EuIr2B2 (Fddd)

The starting structure is Materials Project mp-20976.

VASP relaxed the atoms and the lattice in PBE+U, with PBE PAW potentials (B, Eu, Ir), a 520 eV cutoff, Gaussian smearing of 0.1 eV, U = 6 eV on Eu f and 6×6×6 k-points along the computed cell's own vectors. The spins are collinear and spin–orbit coupling is left out, so no moment has an orbital part. An atom's moment is the part within a sphere round it, so the atoms' moments needn't add up to the cell's. In a test, a search of spin orders like the one below ended with antiparallel spins for three in four known antiferromagnets, and with parallel ones for seven in eight ferromagnets.

Computing times, on virtual CPUs of a shared Intel Xeon server
Method | k-points | Work | Runs | Total CPU time
PBE+U (VASP) | 6×6×6 | 1 cell of 10 atoms, relaxed | 6 | 22 h
A total includes any relaxation, mostly from another method's geometry, and further runs for band edges, spin states, other properties or references, whose cells and meshes can differ.

The PBE+U formation energy is against the pure elements, each relaxed by the same method, and has no fitted corrections. In a test on known compounds, such values lay typically 0.05 eV per atom from measured enthalpies, and over 0.18 in one case of ten. It doesn't show whether the crystal is stable against other compounds.

The crystal is orthorhombic (Fddd). Its 10-atom cell in extended XYZ format, in Å:
10
Lattice="0 4.7078 5.3672 3.0466 0 5.3672 3.0466 4.7078 0" pbc="T T T"
B 1.523 0.702 2.684
B 3.047 7.764 5.367
B 1.523 4.006 2.684
B 3.047 1.652 5.367
Eu 4.57 7.062 8.051
Eu 3.047 4.708 5.367
Ir 1.523 2.354 4.089
Ir 3.047 4.708 1.405
Ir 3.047 4.708 9.329
Ir 1.523 2.354 1.278

Spin moments in μB, in the same order of atoms:
PBE+U: −0.01 −0.01 −0.01 −0.01 6.70 6.70 −0.02 −0.02 −0.02 −0.02

Property | Method and value
Net spin moment of the 10-atom cell | PBE+U gives 13.98 μB
Formation energy | PBE+U gives −0.639 eV/atom
Volume | PBE+U gives 15.40 Å³ per atom

In PBE+U the state given has parallel spins, and no gap or one of under 0.1 eV. Its spins started with sizes of 7 μB on Eu. The crystal was first relaxed from a start with parallel spins, and two other patterns of signs were then tried at that geometry. The first state is the one given. The nearest other had antiparallel spins that cancel, and lay 4 meV per atom of Eu above it. So small a difference leaves the true order open. The relaxation kept the symmetry of the atoms and their starting spins. Any distortions of under 0.02 Å were then averaged out.

The measured lattice constant a is 6.014 Å (Jung, 1991), while PBE+U gives 6.093 Å. The measured lattice constant b is 9.343 Å (Jung, 1991), while PBE+U gives 9.416 Å. The measured lattice constant c is 10.672 Å (Jung, 1991), while PBE+U gives 10.734 Å.